Relaxed structures: Lu4B3C4

In Lu4B3C4, one C atom in 16 (site 2 of 2) was replaced by N, Si or Se. All runs used one cell of 44 atoms, in which the atoms and the lattice relaxed.

Lu4B3C4 (P2/m), relaxed in r2SCAN:
{"group": "P2/m", "cell": {"a": 3.396, "b": 3.476, "c": 11.793, "beta": 97.98}, "sites": [["B", "1a", 0, 0, 0], ["B", "2n", 0.2689, 0.5, 0.5404], ["C", "2m", 0.0691, 0, 0.1255], ["C", "2n", 0.3311, 0.5, 0.6687], ["Lu", "2m", 0.1778, 0, 0.3498], ["Lu", "2n", 0.4219, 0.5, 0.8567]]}

N substituting for C (site 2 of 2) in Lu4B3C4 (P2/m), 1 in 16, relaxed in PBEsol:
44
Lattice="0.0042 -6.8737 -0.152 -6.7157 3.4303 0.1847 1.4767 0.2561 -11.5438" pbc="T T T"
C -1.847 -3.214 -10.096
Lu -0.167 -4.937 -10
C -5.204 -3.218 -10.049
C -5.207 0.216 -9.973
C -1.849 0.218 -10.02
Lu -3.523 -1.503 -9.874
Lu -0.164 -1.5 -9.912
Lu -3.526 1.933 -9.784
C -0.131 -4.985 -7.821
C -3.487 -1.551 -7.692
C -0.122 -1.548 -7.731
C -3.498 1.885 -7.604
Lu -5.162 -3.275 -7.479
Lu -1.806 -3.274 -7.534
Lu -1.808 0.164 -7.458
Lu -5.164 0.159 -7.403
B -0.111 -5.018 -6.321
B -3.455 -1.584 -6.192
B -0.087 -1.582 -6.225
B -3.484 1.852 -6.095
B -1.764 -5.04 -5.385
B -5.13 -1.606 -5.256
B -1.779 -1.603 -5.308
B -5.129 1.831 -5.175
Lu -0.075 -3.348 -4.103
Lu -3.423 -3.351 -4.05
Lu -3.425 0.086 -3.974
Lu -0.077 0.089 -4.027
C -1.747 -5.073 -3.882
C -5.103 -1.639 -3.756
C -1.744 -1.636 -3.805
N -5.106 1.798 -3.706
Lu -1.699 -5.121 -1.709
C -0.02 -3.391 -1.568
Lu -5.068 -1.688 -1.576
Lu -1.721 -1.684 -1.631
Lu -5.072 1.751 -1.579
C -3.395 -3.421 -1.507
C -0.022 0.02 -1.493
C -3.397 0.043 -1.431
B -3.361 -3.447 -0.028
B -3.363 0.004 0.048
B -6.708 0.001 0.096
B -6.71 3.423 0.171

N substituting for C (site 2 of 2) in Lu4B3C4 (P2/m), 1 in 16, relaxed in r2SCAN:
44
Lattice="0.0043 -6.9425 -0.1535 -6.7809 3.4644 0.2005 1.515 0.2589 -11.6683" pbc="T T T"
C -5.252 -3.25 -10.172
C -1.861 -3.246 -10.233
C -1.863 0.221 -10.156
Lu -0.164 -4.987 -10.084
C -5.254 0.219 -10.096
Lu -0.162 -1.516 -9.995
Lu -3.554 -1.519 -9.949
Lu -3.556 1.952 -9.86
C -0.124 -5.035 -7.892
C -3.512 -1.567 -7.755
C -0.114 -1.564 -7.802
C -3.525 1.904 -7.666
Lu -1.814 -3.306 -7.596
Lu -5.203 -3.308 -7.535
Lu -5.206 0.16 -7.459
Lu -1.817 0.165 -7.519
B -0.106 -5.068 -6.394
B -3.474 -1.6 -6.257
B -0.074 -1.597 -6.297
B -3.51 1.87 -6.159
B -1.765 -5.091 -5.428
B -1.784 -1.619 -5.35
B -5.165 -1.623 -5.289
B -5.166 1.849 -5.211
Lu -0.063 -3.383 -4.154
Lu -3.438 -3.382 -4.093
Lu -0.065 0.092 -4.077
Lu -3.44 0.084 -4.016
C -1.748 -5.124 -3.925
C -5.136 -1.656 -3.792
C -1.745 -1.652 -3.848
N -5.14 1.816 -3.742
Lu -1.695 -5.172 -1.742
Lu -1.719 -1.701 -1.664
C 0.002 -3.424 -1.56
Lu -5.097 -1.704 -1.601
Lu -5.1 1.769 -1.6
C -3.409 -3.457 -1.497
C 0 0.018 -1.483
C -3.411 0.044 -1.42
B -3.394 -3.483 -0.029
B -3.396 0.005 0.049
B -6.772 0.001 0.109
B -6.775 3.457 0.186

Si substituting for C (site 2 of 2) in Lu4B3C4 (P2/m), 1 in 16, relaxed in PBEsol:
44
Lattice="0.0043 -6.9263 -0.1531 -6.7295 3.4565 0.1877 1.4797 0.2614 -11.7812" pbc="T T T"
B 1.458 -6.633 -11.874
B -1.85 -3.172 -11.753
B 1.456 -3.236 -11.799
B -1.852 0.223 -11.678
C -1.867 -3.252 -10.279
Lu -0.169 -4.972 -10.204
C -5.213 -3.254 -10.213
C -1.869 0.238 -10.202
Lu -3.538 -1.512 -10.064
Lu -0.177 -1.508 -10.133
C -5.215 0.233 -10.136
Lu -3.541 1.949 -9.887
C -0.134 -5.02 -8.01
C -3.498 -1.561 -7.872
C -0.142 -1.557 -7.945
C -3.499 1.902 -7.758
Lu -5.182 -3.297 -7.66
Lu -1.81 -3.292 -7.714
Lu -5.185 0.163 -7.584
Lu -1.812 0.165 -7.637
B -0.113 -5.054 -6.501
B -3.472 -1.594 -6.366
B -0.101 -1.59 -6.436
B -3.487 1.869 -6.257
B -1.806 -5.075 -5.557
B -1.744 -1.612 -5.493
B -5.136 -1.616 -5.425
B -5.154 1.849 -5.417
Lu -0.138 -3.466 -4.31
Lu -3.366 -3.282 -4.236
Lu -3.368 -0.001 -4.164
Lu -0.14 0.189 -4.229
C -1.795 -5.109 -4.033
C -1.695 -1.646 -3.971
C -5.111 -1.649 -3.911
Si -5.119 1.807 -3.498
Lu -1.746 -5.158 -1.823
Lu -1.657 -1.695 -1.758
Lu -5.07 -1.698 -1.708
C -0.042 -3.476 -1.491
C -3.354 -3.39 -1.445
C -3.356 -0.016 -1.37
C -0.044 0.075 -1.412
Lu -5.059 1.752 -1.039

Si substituting for C (site 2 of 2) in Lu4B3C4 (P2/m), 1 in 16, relaxed in r2SCAN:
44
Lattice="0.0043 -6.9871 -0.1545 -6.7954 3.4868 0.1939 1.5008 0.2655 -11.9656" pbc="T T T"
B 1.483 -6.693 -12.029
B 1.481 -3.261 -11.953
B -1.863 -3.199 -11.915
B -1.865 0.227 -11.839
C -1.883 -3.279 -10.452
C -5.261 -3.282 -10.372
C -1.885 0.242 -10.374
Lu -0.168 -5.014 -10.336
Lu -0.175 -1.521 -10.264
C -5.263 0.237 -10.295
Lu -3.57 -1.524 -10.192
Lu -3.573 1.967 -10.022
C -0.133 -5.063 -8.124
C -0.142 -1.57 -8.058
C -3.529 -1.573 -7.983
C -3.528 1.92 -7.875
Lu -5.229 -3.327 -7.774
Lu -1.825 -3.321 -7.828
Lu -1.827 0.168 -7.751
Lu -5.231 0.167 -7.697
B -0.105 -5.097 -6.622
B -0.094 -1.603 -6.554
B -3.507 -1.606 -6.482
B -3.521 1.886 -6.375
B -1.831 -5.119 -5.636
B -1.755 -1.626 -5.571
B -5.182 -1.629 -5.505
B -5.198 1.866 -5.507
Lu -0.133 -3.492 -4.417
Lu -3.401 -3.313 -4.333
Lu -3.403 0.004 -4.259
Lu -0.136 0.19 -4.336
C -1.799 -5.153 -4.114
C -1.719 -1.659 -4.051
C -5.158 -1.663 -3.994
Si -5.169 1.824 -3.585
Lu -1.763 -5.203 -1.875
Lu -5.117 -1.712 -1.76
Lu -1.664 -1.709 -1.809
C -0.042 -3.513 -1.448
C -3.377 -3.416 -1.411
C -0.044 0.08 -1.369
C -3.379 -0.023 -1.336
Lu -5.104 1.769 -1.098

Si substituting for C (site 2 of 2) in Lu4B3C4 (P2/m), 1 in 16, relaxed in HSE06 (doubtful: the cells may differ in a second way, such as a distortion that only some of them made, so their differences needn't come from the stated change):
44
Lattice="0.0043 -7.0138 -0.1551 -6.8412 3.4959 0.3821 1.8392 0.2671 -12.0278" pbc="T T T"
B 1.804 -6.736 -12.076
B 1.802 -3.255 -11.999
B -1.526 -3.179 -11.929
B -1.528 0.194 -11.854
C 1.584 -3.264 -10.555
C -1.857 -3.3 -10.513
C 1.582 0.222 -10.478
Lu -0.113 -5.034 -10.355
C -1.859 0.253 -10.435
Lu -0.106 -1.527 -10.277
Lu -3.534 -1.532 -10.135
Lu -3.563 1.972 -9.943
C -0.035 -5.083 -8.126
C -0.036 -1.576 -8.056
C -3.44 -1.582 -7.897
Lu -1.723 -3.334 -7.786
C -3.442 1.924 -7.78
Lu -1.726 0.166 -7.709
Lu -5.15 -3.341 -7.649
Lu -5.152 0.163 -7.571
B 0.032 -5.116 -6.633
B 0.052 -1.609 -6.56
B -3.391 -1.615 -6.401
B -3.397 1.891 -6.288
B -1.671 -5.14 -5.584
B -1.58 -1.633 -5.52
B -5.032 -1.639 -5.364
B -5.049 1.87 -5.358
Lu 0.075 -3.507 -4.416
Lu 0.072 0.192 -4.334
Lu -3.213 -3.325 -4.221
C -1.597 -5.174 -4.071
Lu -3.215 -0.003 -4.148
C -1.507 -1.667 -4.012
C -4.978 -1.672 -3.861
Si -4.977 1.827 -3.444
Lu -1.501 -5.224 -1.819
Lu -1.402 -1.716 -1.751
Lu -4.89 -1.722 -1.606
C -3.103 -3.429 -1.33
C -3.105 -0.027 -1.254
C -6.582 -3.438 -1.09
C -6.585 -0.032 -1.015
Lu -4.865 1.772 -0.93

Se substituting for C (site 2 of 2) in Lu4B3C4 (P2/m), 1 in 16, relaxed in PBEsol:
44
Lattice="0.0043 -6.9295 -0.1532 -6.7401 3.4581 0.1904 1.4869 0.2612 -11.7728" pbc="T T T"
B 1.467 -6.638 -11.882
B -1.852 -3.177 -11.756
B 1.465 -3.236 -11.807
B -1.854 0.226 -11.68
C -1.865 -3.252 -10.28
Lu -0.167 -4.974 -10.19
C -5.215 -3.254 -10.217
C -1.867 0.236 -10.203
Lu -3.536 -1.513 -10.053
Lu -0.167 -1.51 -10.117
C -5.217 0.231 -10.14
Lu -3.539 1.949 -9.858
C -0.131 -5.023 -7.997
C -3.499 -1.562 -7.857
C -0.135 -1.558 -7.936
Lu -5.186 -3.292 -7.65
Lu -1.806 -3.294 -7.695
C -3.5 1.902 -7.749
Lu -5.188 0.156 -7.574
Lu -1.808 0.164 -7.619
B -0.115 -5.056 -6.487
B -3.462 -1.595 -6.353
B -0.088 -1.591 -6.419
B -3.495 1.869 -6.239
B -1.813 -5.078 -5.542
B -1.739 -1.613 -5.475
B -5.154 1.852 -5.524
B -5.148 -1.617 -5.401
Lu -0.149 -3.47 -4.302
Lu -3.359 -3.279 -4.235
Lu -3.361 -0.006 -4.163
Lu -0.152 0.192 -4.221
C -1.788 -5.112 -4.01
C -5.119 -1.65 -3.886
C -1.706 -1.647 -3.944
Se -5.122 1.808 -3.517
Lu -1.726 -5.161 -1.806
Lu -5.08 -1.699 -1.672
Lu -1.694 -1.696 -1.735
C -0.032 -3.454 -1.512
C -3.376 -3.415 -1.462
C -3.378 0.007 -1.386
C -0.035 0.053 -1.434
Lu -5.072 1.752 -1.007

Se substituting for C (site 2 of 2) in Lu4B3C4 (P2/m), 1 in 16, relaxed in r2SCAN:
44
Lattice="0.0043 -6.9931 -0.1546 -6.7989 3.4902 0.1777 1.4735 0.265 -11.9433" pbc="T T T"
B 1.455 -6.698 -12.035
B 1.453 -3.264 -11.959
B -1.897 -3.209 -11.916
B -1.899 0.234 -11.84
C -1.886 -3.282 -10.454
C -5.264 -3.284 -10.398
C -1.889 0.242 -10.376
Lu -0.174 -5.02 -10.313
C -5.266 0.237 -10.32
Lu -3.571 -1.526 -10.181
Lu -0.173 -1.523 -10.239
Lu -3.572 1.968 -9.988
C -0.141 -5.068 -8.107
C -3.538 -1.575 -7.972
C -0.143 -1.571 -8.043
C -3.539 1.921 -7.865
Lu -5.24 -3.321 -7.765
Lu -1.831 -3.323 -7.8
Lu -5.242 0.158 -7.688
Lu -1.833 0.166 -7.723
B -0.124 -5.102 -6.598
B -3.507 -1.608 -6.469
B -0.092 -1.605 -6.526
B -3.545 1.887 -6.354
B -1.856 -5.124 -5.624
B -1.761 -1.627 -5.557
B -5.212 1.87 -5.632
B -5.207 -1.631 -5.491
Lu -0.169 -3.504 -4.408
Lu -3.405 -3.305 -4.343
Lu -3.407 -0.007 -4.27
Lu -0.172 0.198 -4.326
C -1.817 -5.158 -4.089
C -5.182 -1.664 -3.973
C -1.743 -1.661 -4.022
Se -5.186 1.825 -3.597
Lu -1.765 -5.207 -1.861
Lu -1.728 -1.711 -1.79
Lu -5.147 -1.714 -1.737
C -0.056 -3.489 -1.481
C -3.425 -3.444 -1.44
C -3.428 0.004 -1.364
C -0.058 0.055 -1.403
Lu -5.139 1.769 -1.049

Se substituting for C (site 2 of 2) in Lu4B3C4 (P2/m), 1 in 16, relaxed in HSE06 (doubtful: the cells may differ in a second way, such as a distortion that only some of them made, so their differences needn't come from the stated change):
44
Lattice="0.0043 -7.0133 -0.1551 -6.8467 3.5042 -0.0022 1.1697 0.2642 -11.9149" pbc="T T T"
B -2.221 -3.242 -11.951
B -2.223 0.258 -11.874
C -5.33 -3.305 -10.689
C -5.332 0.261 -10.61
C -1.927 -3.289 -10.524
C -1.929 0.242 -10.446
Lu -0.234 -5.034 -10.322
Lu -3.646 -1.528 -10.312
Lu -0.225 -1.528 -10.255
Lu -3.621 1.975 -10.097
C -0.237 -5.083 -8.106
C -3.665 -1.578 -8.081
C -0.23 -1.577 -8.038
C -3.669 1.928 -7.953
Lu -5.38 -3.331 -7.887
Lu -1.949 -3.33 -7.859
Lu -5.382 0.163 -7.809
Lu -1.951 0.165 -7.781
B -0.266 -5.117 -6.599
B -3.653 -1.611 -6.579
B -0.222 -1.61 -6.524
B -3.713 1.894 -6.447
B -2.025 -5.138 -5.668
B -5.407 1.878 -5.746
B -5.422 -1.633 -5.622
B -1.94 -1.631 -5.605
Lu -3.626 -3.312 -4.452
Lu -0.37 -3.512 -4.376
Lu -3.628 -0.005 -4.379
Lu -0.372 0.195 -4.294
C -2.039 -5.172 -4.14
C -5.419 -1.667 -4.114
C -1.966 -1.665 -4.073
Se -5.422 1.833 -3.715
Lu -2.055 -5.222 -1.896
Lu -5.441 -1.716 -1.86
Lu -2.018 -1.715 -1.826
C -3.744 -3.455 -1.451
C -0.354 -3.503 -1.509
C -3.746 0.005 -1.375
C -0.356 0.059 -1.43
Lu -5.463 1.776 -1.138
B -0.066 -6.944 -0.161
B -0.068 -3.576 -0.086
